Crystal record: Au2In2Sb (P-3m1)

The starting structure is that of Au3In2 (P-3m1), with 1/3 of the Au replaced by Sb in one ordered arrangement.

The geometry is from r2SCAN (VASP, 450 eV cutoff) under symmetry constraints. Values from PBEsol (VASP) and the machine-learned potential PET-MAD-S 1.6 follow a separate relaxation.

Computing times, on virtual CPUs of a shared Intel Xeon server
Method | k-points | One run
r2SCAN (VASP) | 9×9×5 | not given
r2SCAN (GPAW) | 9×9×5 | 1.7 min on 8 CPUs
PBEsol (VASP) | 9×9×5 | not given
rMS-RPBEl (VASP) | 9×9×5 | not given
revTPSS (VASP) | 9×9×5 | not given
PET-MAD-S 1.6 | n/a | under 1 s on 1 CPU
One run is the wall time to compute the 5-atom cell from scratch, at fixed geometry with those k-points, plus any analysis of its bands, orbitals and charges, which differs between methods.

The density of states is a broadened average over interpolated bands, and can be 20% or more from the value at the Fermi level itself.

Property | r2SCAN | PBEsol | PET-MAD-S 1.6
Formation energy (eV/atom) | −0.138 | −0.114 | −0.144
Volume per atom (Å³) | 24.14 | 23.50 | 23.81
Bulk modulus (GPa) | n/a | n/a | 67
Density of states within 0.4 eV of E_F (states/eV per atom) | 0.38 | 0.40 | n/a

It has no band gap in r2SCAN.

At 0 K, PET-MAD-S 1.6 finds no imaginary vibration in a supercell of 40 atoms.

The crystal is trigonal (P-3m1). Its primitive cell in extended XYZ format, in Å:
5
Lattice="4.4634 0 0 -2.2317 3.8654 0 0 0 6.9945" pbc="T T T"
In 2.232 1.288 2.516
In 0 2.577 4.478
Sb 0 0 0
Au 2.232 1.288 5.499
Au 0 2.577 1.495